Relaxed structures: Mo3TaS6Se2

One point defect at a time was put into Mo3TaS6Se2: Se-on-S antisite (site 1 of 6); Mo vacancy (site 3 of 3). The perfect cell has 36 atoms. Its lattice was held, and the atoms relaxed.

A neutral Se-on-S antisite (site 1 of 6) in Mo3TaS6Se2 (P3m1), 36-atom cell, relaxed in PBE+D3(BJ) (VASP):
{"group": "P31m", "cell": {"a": 5.577, "c": 24.364}, "sites": [["Mo", "1a", 0, 0, 0.1189], ["Mo", "1a", 0, 0, 0.6282], ["Mo", "2b", "1/3", "2/3", 0.1186], ["Mo", "2b", "1/3", "2/3", 0.6282], ["Mo", "3c", 0, 0.3376, 0.375], ["S", "1a", 0, 0, 0.8083], ["S", "1a", 0, 0, 0.9393], ["S", "2b", "1/3", "2/3", 0.3123], ["S", "2b", "1/3", "2/3", 0.8083], ["S", "2b", "1/3", "2/3", 0.9393], ["S", "3c", 0, 0.333, 0.0562], ["S", "3c", 0, 0.3332, 0.565], ["S", "3c", 0, 0.3334, 0.6915], ["Se", "1a", 0, 0, 0.3059], ["Se", "1a", 0, 0, 0.4439], ["Se", "2b", "1/3", "2/3", 0.4455], ["Se", "3c", 0, 0.3344, 0.1888], ["Ta", "3c", 0, 0.3333, 0.8739]]}

A neutral Mo vacancy (site 3 of 3) in Mo3TaS6Se2 (P3m1), 36-atom cell, relaxed in PBE+D3(BJ) (VASP):
{"group": "P31m", "cell": {"a": 5.577, "c": 24.364}, "sites": [["Mo", "1a", 0, 0, 0.1195], ["Mo", "2b", "1/3", "2/3", 0.1195], ["Mo", "2b", "1/3", "2/3", 0.6323], ["Mo", "3c", 0, 0.3333, 0.3741], ["S", "1a", 0, 0, 0.3116], ["S", "1a", 0, 0, 0.8069], ["S", "1a", 0, 0, 0.9379], ["S", "2b", "1/3", "2/3", 0.3115], ["S", "2b", "1/3", "2/3", 0.8066], ["S", "2b", "1/3", "2/3", 0.9378], ["S", "3c", 0, 0.3334, 0.057], ["S", "3c", 0, 0.3378, 0.691], ["S", "3c", 0, 0.3799, 0.565], ["Se", "1a", 0, 0, 0.4448], ["Se", "2b", "1/3", "2/3", 0.4443], ["Se", "3c", 0, 0.3333, 0.1897], ["Ta", "3c", 0, 0.3334, 0.8723]]}
